Tetragonal IrAg2CuAl2 from first principles

IrAg2CuAl2 was built from IrPt2CuAl2 (P-4m2; itself made from Al2Cu by substitution) by replacing Pt by Ag.

We optimised the atoms and lattice with plane-wave PBEsol in VASP, keeping the symmetry. For comparison we relaxed it with the machine-learned potential MACE-MPA-0.

Computing times, on virtual CPUs of a shared server
Method | k-points | One run
PBEsol (VASP) | 9×9×8 | 1.7 min on 1 CPU
MS2 (VASP) | 9×9×8 | 5.1 min on 2 CPUs
MACE-MPA-0 | n/a | under 1 s on 1 CPU
One run is the wall time to compute the 6-atom cell from scratch, at fixed geometry with those k-points, plus any analysis of its bands, orbitals and charges, which differs between methods.

A machine-learned potential finds that this structure, once disturbed, distorts and gains at least 45 meV per atom. The density of states is a broadened average over interpolated bands, and can be 20% or more from the value at the Fermi level itself.

The crystal is tetragonal (P-4m2). Its primitive cell in extended XYZ format, in Å:
6
Lattice="4.386 0 0 0 4.386 0 0 0 5.4532" pbc="T T T"
Al 0 2.193 1.189
Al 2.193 0 4.264
Cu 0 0 2.727
Ir 0 0 0
Ag 2.193 0 1.573
Ag 0 2.193 3.88

At 0 K, MACE-MPA-0 finds it unstable, with imaginary vibration at the zone centre (down to 42i cm⁻¹).

Property | Method and value
Formation energy (eV/atom) | PBEsol gives −0.070, MACE-MPA-0 gives −0.095
Volume per atom (Å³) | PBEsol gives 17.48, MACE-MPA-0 gives 18.24
Density of states at E_F (states/eV per atom) | PBEsol gives 0.35

It has no band gap in PBEsol.